Relaxed structures: PdIn2

Films of PdIn2 with (010) faces were cut to different thicknesses. Each has the bulk's composition, and bare surfaces. The in-plane lattice was held at the bulk's, and all atoms relaxed.

The (010) surface of PdIn2 (Fddd), 4.9 Å film, relaxed in r2SCAN:
12
Lattice="5.4766 0 0 -2.7383 9.028 0 0 0 17.1897" pbc="T T F"
In 2.054 6.771 6.514
In 0.727 0.709 7.187
In 0.642 3.805 7.187
Pd 3.273 4.671 7.507
Pd 0.834 8.871 7.507
In -0.685 6.771 8.393
In 3.423 2.257 8.797
Pd 1.904 0.157 9.683
Pd -0.535 4.357 9.683
In 2.096 5.223 10.003
In 2.011 8.319 10.003
In 0.685 2.257 10.676

The (010) surface of PdIn2 (Fddd), 4.9 Å film, relaxed in PBEsol:
12
Lattice="5.4381 0 0 -2.7191 9.0082 0 0 0 17.1897" pbc="T T F"
In 2.039 6.756 6.569
In 0.719 0.707 7.216
In 0.64 3.797 7.216
Pd 3.269 4.648 7.5
Pd 0.809 8.864 7.5
In -0.68 6.756 8.401
In 3.399 2.252 8.788
Pd 1.91 0.144 9.689
Pd -0.55 4.36 9.689
In 2.079 5.211 9.973
In 2 8.301 9.973
In 0.68 2.252 10.62

The (010) surface of PdIn2 (Fddd), 7.4 Å film, relaxed in r2SCAN:
18
Lattice="5.4766 0 0 -2.7383 9.028 0 0 0 19.6403" pbc="T T F"
In 2.054 6.771 6.454
In 0.767 0.744 7.314
In 0.602 3.77 7.314
Pd 3.263 4.647 7.461
Pd 0.845 8.895 7.461
In -0.685 6.771 8.193
In 3.423 2.257 8.771
Pd 2.054 0.123 9.82
Pd -0.685 4.391 9.82
In 2.054 5.269 9.82
In 2.054 8.273 9.82
In 0.685 2.257 10.87
In -0.685 6.771 11.447
Pd 0.845 4.647 12.179
Pd -2.214 8.895 12.179
In 3.34 0.744 12.327
In 3.505 3.77 12.327
In 2.054 6.771 13.187

The (010) surface of PdIn2 (Fddd), 7.4 Å film, relaxed in PBEsol:
18
Lattice="5.4381 0 0 -2.7191 9.0082 0 0 0 19.6403" pbc="T T F"
In 2.039 6.756 6.556
In 0.754 0.742 7.343
In 0.606 3.762 7.343
Pd 3.259 4.613 7.481
Pd 0.82 8.9 7.481
In -0.68 6.756 8.195
In 3.399 2.252 8.802
Pd 2.039 0.105 9.82
Pd -0.68 4.399 9.82
In 2.039 5.262 9.82
In 2.039 8.25 9.82
In 0.68 2.252 10.838
In -0.68 6.756 11.446
Pd 0.82 4.613 12.16
Pd -2.18 8.9 12.16
In 3.325 0.742 12.297
In 3.473 3.762 12.297
In 2.039 6.756 13.084

The (010) surface of PdIn2 (Fddd), 9.8 Å film, relaxed in r2SCAN:
24
Lattice="5.4766 0 0 -2.7383 9.028 0 0 0 22.0908" pbc="T T F"
In 2.054 6.771 6.465
In 0.764 0.733 7.304
In 0.605 3.781 7.304
Pd 3.24 4.664 7.491
Pd 0.868 8.878 7.491
In -0.685 6.771 8.167
In 3.423 2.257 8.719
Pd 2.067 0.103 9.808
Pd -0.698 4.411 9.808
In 2.02 5.282 9.879
In 2.087 8.26 9.879
In 0.685 2.257 10.713
In -0.685 6.771 11.378
In 3.389 0.768 12.212
In 3.456 3.746 12.212
Pd 0.698 4.617 12.283
Pd -2.067 8.925 12.283
In 2.054 6.771 13.371
In 0.685 2.257 13.924
Pd 4.609 0.15 14.6
Pd 2.237 4.364 14.6
In -0.605 5.247 14.787
In -0.764 8.295 14.787
In 3.423 2.257 15.626

The (010) surface of PdIn2 (Fddd), 9.8 Å film, relaxed in PBEsol:
24
Lattice="5.4381 0 0 -2.7191 9.0082 0 0 0 22.0908" pbc="T T F"
In 2.039 6.756 6.55
In 0.757 0.732 7.341
In 0.602 3.772 7.341
Pd 3.237 4.637 7.518
Pd 0.842 8.875 7.518
In -0.68 6.756 8.201
In 3.399 2.252 8.764
Pd 2.057 0.088 9.829
Pd -0.697 4.417 9.829
In 2.008 5.275 9.884
In 2.071 8.237 9.884
In 0.68 2.252 10.688
In -0.68 6.756 11.402
In 3.367 0.771 12.207
In 3.431 3.733 12.207
Pd 0.697 4.592 12.262
Pd -2.057 8.921 12.262
In 2.039 6.756 13.327
In 0.68 2.252 13.89
Pd 4.596 0.133 14.573
Pd 2.202 4.371 14.573
In -0.602 5.236 14.75
In -0.757 8.276 14.75
In 3.399 2.252 15.54
